Relaxed structures: Si5C4Ge

One point defect at a time was put into Si5C4Ge: Ge-on-Si antisite (4-fold site); Ge vacancy; H interstitial. The perfect cell has 40 atoms. Its lattice was held, and the atoms relaxed.

A neutral Ge-on-Si antisite (4-fold site) in Si5C4Ge (I-4), 40-atom cell, relaxed in PBE:
{"group": "I-4", "cell": {"a": 10.285, "c": 9.249}, "sites": [["C", "8g", 0.0453, 0.6439, 0.6234], ["C", "8g", 0.0462, 0.1444, 0.3746], ["C", "8g", 0.0463, 0.6443, 0.1245], ["C", "8g", 0.0489, 0.1497, 0.8682], ["Ge", "2a", 0, 0, 0], ["Ge", "8g", 0.2484, 0.2488, 0.1238], ["Si", "2b", 0, 0, 0.5], ["Si", "2c", 0, 0.5, 0.25], ["Si", "2d", 0, 0.5, 0.75], ["Si", "8g", 0.0802, 0.3064, 0.9795], ["Si", "8g", 0.0807, 0.8042, 0.7283], ["Si", "8g", 0.0812, 0.3051, 0.4801], ["Si", "8g", 0.0817, 0.8036, 0.2324]]}

A neutral Ge vacancy in Si5C4Ge (I-4), 40-atom cell, relaxed in PBE:
{"group": "I-4", "cell": {"a": 10.285, "c": 9.249}, "sites": [["C", "8g", 0.1022, 0.277, 0.0028], ["C", "8g", 0.1022, 0.3015, 0.4982], ["C", "8g", 0.1032, 0.796, 0.7486], ["C", "8g", 0.1082, 0.7999, 0.2529], ["Ge", "2b", 0, 0, 0.5], ["Ge", "2c", 0, 0.5, 0.25], ["Ge", "2d", 0, 0.5, 0.75], ["Si", "8g", 0.0457, 0.1386, 0.1486], ["Si", "8g", 0.0522, 0.6719, 0.8953], ["Si", "8g", 0.0548, 0.1738, 0.6397], ["Si", "8g", 0.0645, 0.6668, 0.3922], ["Si", "8g", 0.2464, 0.7485, 0.1261]]}

A neutral H interstitial in Si5C4Ge (I-4), 40-atom cell, relaxed in PBE:
41
Lattice="7.2723 0 4.6246 7.2723 0 -4.6246 0 7.2723 -4.6246" pbc="T T T"
Ge 7.249 7.262 -6.942
Si 10.923 7.262 -5.782
Si 5.595 3.918 -5.59
Si 8.118 5.649 -5.622
C 9.501 6.579 -4.66
C 8.04 2.228 -4.604
Ge 3.61 3.621 -4.598
Ge 10.929 3.65 -4.594
C 6.673 5.003 -4.556
C 2.26 6.553 -4.606
Si 5.65 6.428 -3.658
Si 12.891 6.437 -3.658
Si 8.926 0.809 -3.632
Si 7.327 3.591 -3.41
Si 4.476 1.996 -3.271
Si 2.824 5.286 -3.276
Si 10.002 5.302 -3.338
C 13.255 2.798 -2.368
C 11.457 6.069 -2.429
C 2.905 1.423 -2.314
C 10.225 1.366 -2.318
C 5.899 2.912 -2.291
C 1.402 4.348 -2.308
C 8.687 4.332 -2.277
C 4.373 5.878 -2.319
Ge 7.303 7.234 -2.312
H 11.787 5.224 -1.791
Si 9.308 2.778 -1.354
Si 2.026 2.82 -1.322
Si 5.283 4.46 -1.332
Si 3.587 0.068 -1.154
Si 6.452 1.627 -0.967
Si 13.762 1.56 -0.899
Si 8.126 5.613 -0.947
C 5.027 0.696 -0.005
C 12.293 0.697 0.011
C 8.013 2.248 -0.023
C 6.561 5.015 0.006
Si 8.912 0.843 0.964
Si 7.308 3.627 1.132
Si 4.488 1.977 1.33
